Relaxed structures: Ir2CoGa4

In Ir2CoGa4, one Ir atom in 8 was replaced by Ru or Rh. All runs used one cell of 28 atoms, in which the atoms and the lattice relaxed.

Ir2CoGa4 (R-3m), relaxed in r2SCAN:
{"group": "R-3m", "cell": {"a": 4.186, "c": 20.086}, "sites": [["Co", "3a", 0, 0, 0], ["Ga", "6c", 0, 0, 0.1287], ["Ga", "6c", 0, 0, 0.3822], ["Ir", "6c", 0, 0, 0.2549]]}

Ir2CoGa4 (R-3m), relaxed in PBEsol:
{"group": "R-3m", "cell": {"a": 4.176, "c": 20.044}, "sites": [["Co", "3a", 0, 0, 0], ["Ga", "6c", 0, 0, 0.1286], ["Ga", "6c", 0, 0, 0.382], ["Ir", "6c", 0, 0, 0.2548]]}

Ir2CoGa4 (R-3m), relaxed in r2SCAN+SOC:
{"group": "R-3m", "cell": {"a": 4.186, "c": 20.087}, "sites": [["Co", "3a", 0, 0, 0], ["Ga", "6c", 0, 0, 0.1287], ["Ga", "6c", 0, 0, 0.3822], ["Ir", "6c", 0, 0, 0.2549]]}

Ru substituting for Ir in Ir2CoGa4 (R-3m), 1 in 8, relaxed in r2SCAN:
{"group": "R3m", "cell": {"a": 8.376, "c": 20.029}, "sites": [["Co", "3a", 0, 0, 0.5], ["Co", "9b", 0.1675, 0.3349, 0.8334], ["Ga", "3a", 0, 0, 0.1173], ["Ga", "3a", 0, 0, 0.3717], ["Ga", "3a", 0, 0, 0.6293], ["Ga", "3a", 0, 0, 0.8818], ["Ga", "9b", 0.0001, 0.5001, 0.8823], ["Ga", "9b", 0.0015, 0.5008, 0.6285], ["Ga", "9b", 0.0028, 0.5014, 0.3717], ["Ga", "9b", 0.1674, 0.3349, 0.4507], ["Ir", "3a", 0, 0, 0.2455], ["Ir", "9b", 0, 0.5, 0.2449], ["Ir", "9b", 0.1668, 0.3336, 0.0882], ["Ru", "3a", 0, 0, 0.7556]]}

Ru substituting for Ir in Ir2CoGa4 (R-3m), 1 in 8, relaxed in PBEsol:
{"group": "R3m", "cell": {"a": 8.356, "c": 19.986}, "sites": [["Co", "3a", 0, 0, 0.5], ["Co", "9b", 0.1675, 0.335, 0.8333], ["Ga", "3a", 0, 0, 0.1174], ["Ga", "3a", 0, 0, 0.3717], ["Ga", "3a", 0, 0, 0.6294], ["Ga", "3a", 0, 0, 0.8817], ["Ga", "9b", 0.0002, 0.5001, 0.8822], ["Ga", "9b", 0.0014, 0.5007, 0.6285], ["Ga", "9b", 0.0031, 0.5016, 0.3718], ["Ga", "9b", 0.1675, 0.3349, 0.4508], ["Ir", "3a", 0, 0, 0.2455], ["Ir", "9b", 0.0001, 0.5001, 0.2449], ["Ir", "9b", 0.1668, 0.3336, 0.0881], ["Ru", "3a", 0, 0, 0.7556]]}

Ru substituting for Ir in Ir2CoGa4 (R-3m), 1 in 8, relaxed in r2SCAN+SOC:
{"group": "R3m", "cell": {"a": 8.378, "c": 20.021}, "sites": [["Co", "3a", 0, 0, 0.5], ["Co", "9b", 0.1676, 0.3352, 0.8334], ["Ga", "3a", 0, 0, 0.1173], ["Ga", "3a", 0, 0, 0.3718], ["Ga", "3a", 0, 0, 0.6292], ["Ga", "3a", 0, 0, 0.8819], ["Ga", "9b", 0.0002, 0.5001, 0.8823], ["Ga", "9b", 0.0015, 0.5007, 0.6285], ["Ga", "9b", 0.0028, 0.5014, 0.3718], ["Ga", "9b", 0.1674, 0.3349, 0.4506], ["Ir", "3a", 0, 0, 0.2456], ["Ir", "9b", 0.0001, 0.5, 0.2448], ["Ir", "9b", 0.1667, 0.3335, 0.0882], ["Ru", "3a", 0, 0, 0.7555]]}

Rh substituting for Ir in Ir2CoGa4 (R-3m), 1 in 8, relaxed in r2SCAN:
{"group": "R3m", "cell": {"a": 8.364, "c": 20.082}, "sites": [["Co", "3a", 0, 0, 0.4999], ["Co", "9b", 0.1667, 0.3334, 0.8331], ["Ga", "3a", 0, 0, 0.1179], ["Ga", "3a", 0, 0, 0.3715], ["Ga", "3a", 0, 0, 0.6284], ["Ga", "3a", 0, 0, 0.8808], ["Ga", "9b", 0.0001, 0.5001, 0.8821], ["Ga", "9b", 0.0005, 0.5002, 0.6288], ["Ga", "9b", 0.1668, 0.3337, 0.7048], ["Ga", "9b", 0.1677, 0.3354, 0.4514], ["Ir", "3a", 0, 0, 0.2453], ["Ir", "9b", 0.1668, 0.3336, 0.5786], ["Ir", "9b", 0.167, 0.334, 0.0883], ["Rh", "3a", 0, 0, 0.7545]]}

Rh substituting for Ir in Ir2CoGa4 (R-3m), 1 in 8, relaxed in PBEsol:
{"group": "R3m", "cell": {"a": 8.345, "c": 20.033}, "sites": [["Co", "3a", 0, 0, 0.4999], ["Co", "9b", 0, 0.5, 0.4998], ["Ga", "3a", 0, 0, 0.118], ["Ga", "3a", 0, 0, 0.3715], ["Ga", "3a", 0, 0, 0.6285], ["Ga", "3a", 0, 0, 0.8806], ["Ga", "9b", 0, 0.5, 0.3716], ["Ga", "9b", 0.0004, 0.5002, 0.6287], ["Ga", "9b", 0.1667, 0.3333, 0.2154], ["Ga", "9b", 0.1678, 0.3355, 0.4515], ["Ir", "3a", 0, 0, 0.2453], ["Ir", "9b", 0.1668, 0.3337, 0.5787], ["Ir", "9b", 0.167, 0.334, 0.0883], ["Rh", "3a", 0, 0, 0.7543]]}

Rh substituting for Ir in Ir2CoGa4 (R-3m), 1 in 8, relaxed in r2SCAN+SOC:
{"group": "R3m", "cell": {"a": 8.366, "c": 20.073}, "sites": [["Co", "3a", 0, 0, 0.4999], ["Co", "9b", 0.1668, 0.3337, 0.8331], ["Ga", "3a", 0, 0, 0.1179], ["Ga", "3a", 0, 0, 0.3716], ["Ga", "3a", 0, 0, 0.6283], ["Ga", "3a", 0, 0, 0.8809], ["Ga", "9b", 0.0001, 0.5, 0.8822], ["Ga", "9b", 0.0003, 0.5002, 0.6287], ["Ga", "9b", 0.1668, 0.3336, 0.7048], ["Ga", "9b", 0.1677, 0.3354, 0.4514], ["Ir", "3a", 0, 0, 0.2454], ["Ir", "9b", 0.1668, 0.3336, 0.5786], ["Ir", "9b", 0.1669, 0.3339, 0.0883], ["Rh", "3a", 0, 0, 0.7545]]}
